Relaxed structures: Sn4Hf3GeN8

Biaxial strain was applied to Sn4Hf3GeN8 in the (100) plane. Positive strain is tensile. Indices refer to the conventional cell of the ordered crystal (Pm). The atoms and the rest of the lattice relaxed, so that the only stress is the imposed one.

Sn4Hf3GeN8 (Pm), -0.5% biaxial strain in the (100) plane, relaxed in LDA (VASP):
{"group": "Pm", "cell": {"a": 5.362, "b": 5.809, "c": 7.904, "beta": 90.49}, "sites": [["Ge", "1a", 0.2385, 0, 0.6317], ["Hf", "1a", 0.7412, 0, 0.8518], ["Hf", "1b", 0.2531, 0.5, 0.3779], ["Hf", "1b", 0.7504, 0.5, 0.1372], ["N", "1a", 0.1201, 0, 0.8521], ["N", "1a", 0.5786, 0, 0.6194], ["N", "1b", 0.1283, 0.5, 0.1364], ["N", "1b", 0.6302, 0.5, 0.3797], ["N", "2c", 0.0806, 0.2379, 0.5089], ["N", "2c", 0.5824, 0.2489, 0.9968], ["Sn", "1a", 0.3074, 0, 0.1023], ["Sn", "1a", 0.7964, 0, 0.3885], ["Sn", "1b", 0.3088, 0.5, 0.8879], ["Sn", "1b", 0.821, 0.5, 0.6238]]}

Sn4Hf3GeN8 (Pm), +0.5% biaxial strain in the (100) plane, relaxed in LDA (VASP):
{"group": "Pm", "cell": {"a": 5.316, "b": 5.868, "c": 7.983, "beta": 90.58}, "sites": [["Ge", "1a", 0.238, 0, 0.6312], ["Hf", "1a", 0.7397, 0, 0.8522], ["Hf", "1b", 0.2515, 0.5, 0.3784], ["Hf", "1b", 0.7486, 0.5, 0.1371], ["N", "1a", 0.1207, 0, 0.8499], ["N", "1a", 0.5807, 0, 0.6206], ["N", "1b", 0.1295, 0.5, 0.1382], ["N", "1b", 0.6311, 0.5, 0.3782], ["N", "2c", 0.0819, 0.2378, 0.5089], ["N", "2c", 0.5837, 0.2491, 0.9967], ["Sn", "1a", 0.3068, 0, 0.1003], ["Sn", "1a", 0.7954, 0, 0.3905], ["Sn", "1b", 0.3073, 0.5, 0.8898], ["Sn", "1b", 0.8195, 0.5, 0.6224]]}

Sn4Hf3GeN8 (Pm), +1% biaxial strain in the (100) plane, relaxed in LDA (VASP):
{"group": "Pm", "cell": {"a": 5.293, "b": 5.897, "c": 8.023, "beta": 90.62}, "sites": [["Ge", "1a", 0.2377, 0, 0.6309], ["Hf", "1a", 0.739, 0, 0.8525], ["Hf", "1b", 0.2507, 0.5, 0.3787], ["Hf", "1b", 0.7477, 0.5, 0.137], ["N", "1a", 0.121, 0, 0.8489], ["N", "1a", 0.5818, 0, 0.6212], ["N", "1b", 0.1301, 0.5, 0.1391], ["N", "1b", 0.6317, 0.5, 0.3774], ["N", "2c", 0.0826, 0.2376, 0.5089], ["N", "2c", 0.5843, 0.2492, 0.9966], ["Sn", "1a", 0.3064, 0, 0.0993], ["Sn", "1a", 0.7948, 0, 0.3915], ["Sn", "1b", 0.3065, 0.5, 0.8907], ["Sn", "1b", 0.8188, 0.5, 0.6218]]}

Sn4Hf3GeN8 (Pm), +1% biaxial strain in the (100) plane, other dimensions held, relaxed in LDA (VASP):
{"group": "Pm", "cell": {"a": 5.339, "b": 5.897, "c": 8.023, "beta": 90.54}, "sites": [["Ge", "1a", 0.2379, 0, 0.631], ["Hf", "1a", 0.7394, 0, 0.8527], ["Hf", "1b", 0.2515, 0.5, 0.3783], ["Hf", "1b", 0.7484, 0.5, 0.1369], ["N", "1a", 0.1191, 0, 0.8487], ["N", "1a", 0.5802, 0, 0.6223], ["N", "1b", 0.1281, 0.5, 0.1394], ["N", "1b", 0.6301, 0.5, 0.377], ["N", "2c", 0.0833, 0.2377, 0.5085], ["N", "2c", 0.5843, 0.2492, 0.9968], ["Sn", "1a", 0.3066, 0, 0.0983], ["Sn", "1a", 0.7958, 0, 0.3925], ["Sn", "1b", 0.3076, 0.5, 0.8917], ["Sn", "1b", 0.82, 0.5, 0.6205]]}
